Relaxed structures: InGaAl2O6

In InGaAl2O6, one Al atom in 8 (site 2 of 2) was replaced by Mg, Zn or Pb. All runs used one cell of 40 atoms, in which the atoms and the lattice relaxed.

Mg substituting for Al (site 2 of 2) in InGaAl2O6 (R3), 1 in 8, relaxed in PBE (VASP):
{"group": "R3", "cell": {"a": 10.21, "c": 13.613}, "sites": [["Al", "3a", 0, 0, 0.8526], ["Al", "9b", 0.0003, 0.4992, 0.6482], ["Al", "9b", 0.0028, 0.5037, 0.8553], ["Ga", "3a", 0, 0, 0.3509], ["Ga", "9b", 0.0025, 0.502, 0.3517], ["In", "3a", 0, 0, 0.1354], ["In", "9b", 0.0002, 0.5004, 0.1381], ["Mg", "3a", 0, 0, 0.6417], ["O", "9b", 0.0046, 0.8177, 0.5845], ["O", "9b", 0.0065, 0.338, 0.2549], ["O", "9b", 0.0164, 0.6475, 0.7477], ["O", "9b", 0.0177, 0.1528, 0.7544], ["O", "9b", 0.0184, 0.2015, 0.082], ["O", "9b", 0.1615, 0.1615, 0.2525], ["O", "9b", 0.1646, 0.1623, 0.9209], ["O", "9b", 0.1834, 0.482, 0.0829]]}

Zn substituting for Al (site 2 of 2) in InGaAl2O6 (R3), 1 in 8, spin-polarized, relaxed in PBE (VASP):
{"group": "R3", "cell": {"a": 10.212, "c": 13.612}, "sites": [["Al", "3a", 0, 0, 0.8539], ["Al", "9b", 0.0035, 0.5021, 0.8547], ["Al", "9b", 0.1661, 0.3336, 0.9816], ["Ga", "3a", 0, 0, 0.3514], ["Ga", "9b", 0.1661, 0.8324, 0.6845], ["In", "3a", 0, 0, 0.1364], ["In", "9b", 0.0001, 0.5012, 0.1368], ["O", "9b", 0.0013, 0.8389, 0.2531], ["O", "9b", 0.0038, 0.8167, 0.5852], ["O", "9b", 0.0053, 0.3383, 0.2547], ["O", "9b", 0.0168, 0.6474, 0.7481], ["O", "9b", 0.0183, 0.2012, 0.0823], ["O", "9b", 0.0201, 0.1538, 0.755], ["O", "9b", 0.1657, 0.1627, 0.9207], ["O", "9b", 0.1831, 0.4819, 0.0833], ["Zn", "3a", 0, 0, 0.6387]]}

Pb substituting for Al (site 2 of 2) in InGaAl2O6 (R3), 1 in 8, spin-polarized, relaxed in PBE (VASP):
{"group": "R3", "cell": {"a": 10.329, "c": 13.633}, "sites": [["Al", "3a", 0, 0, 0.8565], ["Al", "9b", 0.0107, 0.5059, 0.8534], ["Al", "9b", 0.1662, 0.334, 0.981], ["Ga", "3a", 0, 0, 0.3521], ["Ga", "9b", 0.1694, 0.8272, 0.6863], ["In", "3a", 0, 0, 0.1367], ["In", "9b", 0.168, 0.8297, 0.4683], ["O", "9b", 0.004, 0.7935, 0.5844], ["O", "9b", 0.0067, 0.3382, 0.2558], ["O", "9b", 0.0164, 0.6452, 0.7476], ["O", "9b", 0.0204, 0.2009, 0.0831], ["O", "9b", 0.0254, 0.1595, 0.7557], ["O", "9b", 0.1595, 0.1575, 0.2532], ["O", "9b", 0.1627, 0.1601, 0.9223], ["O", "9b", 0.1826, 0.4834, 0.0863], ["Pb", "3a", 0, 0, 0.6228]]}
